Computed properties of Zr3PdPt2Zn3In3 (Imm2)

Zr3PdPt2Zn3In3 was built from ZrPtZnIn (F-43m) by replacing 33.3% of the Pt by Pd in an ordered pattern.

Method
We optimised the atoms and lattice with plane-wave r2SCAN, keeping the symmetry. For comparison we relaxed it with the hybrid HSE06, PBEsol and the machine-learned potential PET-OMAD-S.

Computing times, on virtual CPUs of a shared Intel Xeon server
Method | k-points | One run
r2SCAN | 10×10×10 | 3.1 min on 6 CPUs
PBEsol | 10×10×10 | 4.7 min on 2 CPUs
r2SCAN+D3(BJ)-ATM | 10×10×10 | 5 min on 2 CPUs
HSE06 | 10×10×10 | 3.6 min on 16 CPUs
HSEsol | 10×10×10 | 3.8 min on 16 CPUs
PET-OMAD-S | n/a | under 1 s on 1 CPU
One run is the wall time to compute the 12-atom cell from scratch, at fixed geometry with those k-points, plus any analysis of its bands, orbitals and charges, which differs between methods.

HSE06 tends to make a metal's bands too wide and its moments too large, so a GGA is often nearer to measurement. The density of states is a broadened average over interpolated bands, and can be 20% or more from the value at the Fermi level itself.

Properties
Method | Formation energy (eV/atom) | Volume per atom (Å³) | Bulk modulus (GPa) | Density of states within 0.4 eV of E_F (states/eV per atom)
r2SCAN | −0.593 | 17.86 | n/a | 0.35
HSE06 | −0.645 | 17.90 | n/a | 0.30
PBEsol | −0.550 | 17.49 | n/a | 0.37
PET-OMAD-S | −0.546 | 17.52 | 128 | n/a

It has no band gap in r2SCAN. It has none in HSE06 or HSEsol either.

Stability
At 0 K, r2SCAN finds no imaginary vibration at the zone centre, though PET-OMAD-S finds a vibration that is very soft or unstable.

Structure
The crystal is orthorhombic (Imm2). Its primitive cell in extended XYZ format, in Å:
12
Lattice="0 3.2874 3.2874 6.6064 0 0 -3.3032 3.2907 -6.5781" pbc="T T T"
Zn 1.708 1.644 1.644
Zn 1.626 4.97 -1.683
Zn 4.93 1.608 -1.608
Zr 0.037 0 0
Zr -0.017 3.253 -3.253
Zr 3.286 3.325 -0.038
In 3.322 0 0
In 3.292 3.316 -3.316
In -0.012 3.262 0.025
Pd 4.91 1.644 1.644
Pt -1.631 4.934 -1.646
Pt 1.672 1.644 -1.644